Monoclinic CdZn2STeSe from first principles

This crystal was modelled from CdZn2STe2 (P3m1; itself made from ZnTe by substitution) by replacing 50% of the Te by Se in an ordered pattern.

VASP relaxed the cell in HSE06, with PBE PAW potentials (S, Zn, Se, Cd, Te_GW), a 450 eV cutoff, Gaussian smearing of 0.02 eV, 25% exact exchange screened at 0.2 1/Å, and energies, forces and stresses corrected to twice the k-points along each axis by r2SCAN's change. A copy was also relaxed with r2SCAN (VASP).

Computing times, on virtual CPUs of a shared Intel Xeon server
Method | k-points | One run
HSE06 (VASP) | 3×3×3 | not given
r2SCAN (VASP) | 5×5×5 | not given
GLLB-SC (GPAW) | 5×5×5 | 4.5 min on 4 CPUs
mTASK (VASP) | 5×5×5 | not given
r2SCANh (VASP) | 3×3×3 | not given
One run is the wall time to compute the 12-atom cell from scratch, at fixed geometry with those k-points, plus any analysis of its bands, orbitals and charges, which differs between methods. Semilocal runs correct the energies, forces and stresses of HSE06 (VASP) for a coarse k-mesh, and a single run's time leaves them out.

Spin-orbit coupling is left out of the properties listed below, though the crystal holds Te. The formation energy's elemental references include the S8 molecule. The HSE06 k-mesh is coarse, which can put its gap about 0.1 eV off.

Method | Band gap (eV) | Formation energy (eV/atom) | Volume per atom (Å³)
HSE06 | 1.81 | −0.740 | 25.76
r2SCAN | 1.34 | −0.734 | 25.48

In HSE06 the gap is direct in this ordered cell. rVV10 in the program VASP disagrees on the band gap, giving 0.58 eV. mTASK in the program VASP disagrees on the band gap, giving 2.41 eV.

At 0 K, the machine-learned potential PET-MAD-S 1.6 finds no imaginary vibration in a supercell of 24 atoms. Its HSE06 energy of mixing from CdZn2STe2 and CdZn2SSe2 in the P3m1 structure is +7 meV/atom.

The crystal is monoclinic (Cm). Its primitive cell in POSCAR format:
CdZn2STeSe
1.0
-2.0917 3.623 0
-6.2671 -3.6183 0.0024
2.0847 3.6189 10.2102
S Zn Cd Se Te
2 4 2 2 2
Direct
0.6311 0.3629 0.7378
0.1316 0.875 0.7367
0.7462 0.2382 0.5075
0.246 0.7679 0.508
0.9095 0.7457 0.181
0.4173 0.2615 0.1654
0.0856 0.251 0.8287
0.5947 0.7367 0.8106
0.7878 0.8754 0.4244
0.9549 0.3812 0.0902
0.2886 0.3802 0.4228
0.4566 0.8744 0.0867